Monoclinic RbKDy2S4 from first principles

RbKDy2S4 was derived from RbKHo2S4 (C2/m; itself made from RbHoS2 by substitution) by replacing Ho by Dy.

Structure relaxed by PBE in a DFT program. Relaxed separately: the machine-learned potential PET-OMat-S.

Computing times, on virtual CPUs of a shared Intel Xeon (Granite Rapids) server
Method | k-points | One run
PBE | 9×5×9 | 2.4 min on 8 CPUs
HSE06 | 5×3×5 | 34 min on 8 CPUs
PET-OMat-S | n/a | under 1 s on 1 CPU
One run is the wall time to compute the 8-atom cell from scratch, at fixed geometry with those k-points, plus any analysis of its bands, orbitals and charges, which differs between methods.

The density of states is a broadened average over interpolated bands, and can be 20% or more from the value at the Fermi level itself. The formation energy's elemental references include the S8 molecule. PBE: Without U the 4f levels lie too near the Fermi level. Bulk RbKDy2S4 was computed with parallel spins. At its relaxed geometry under PBE, the lower of two antiparallel starts ends within 15 meV per magnetic atom, so the true order is left open.

Property | PBE | PET-OMat-S
Formation energy (eV/atom) | −1.826 | −1.878
Spin moment per atom (μB) | 1.25 | n/a
Volume per atom (Å³) | 27.09 | 26.97
Bulk modulus (GPa) | n/a | 43
Density of states at E_F (states/eV per atom) | 1.21 | n/a

It has no band gap in PBE, and the states at the Fermi level are mainly Dy f. r2SCAN in a DFT program has no result, as it didn't converge within the allowed steps.

At 0 K, PET-OMat-S finds no imaginary vibration in a supercell of 16 atoms.

The crystal is monoclinic (C2/m). Its primitive cell in extended XYZ format, in Å:
8
Lattice="0 4.0765 0 -1.061 0 6.9826 7.6182 -2.0383 -0.0252" pbc="T T T"
S 1.887 0 2.697
S 5.156 0 0.812
S 1.401 2.038 6.145
S 4.67 2.038 4.261
K -0.53 2.038 3.491
Rb 0 0 0
Dy 3.529 2.038 1.737
Dy 3.028 0 5.221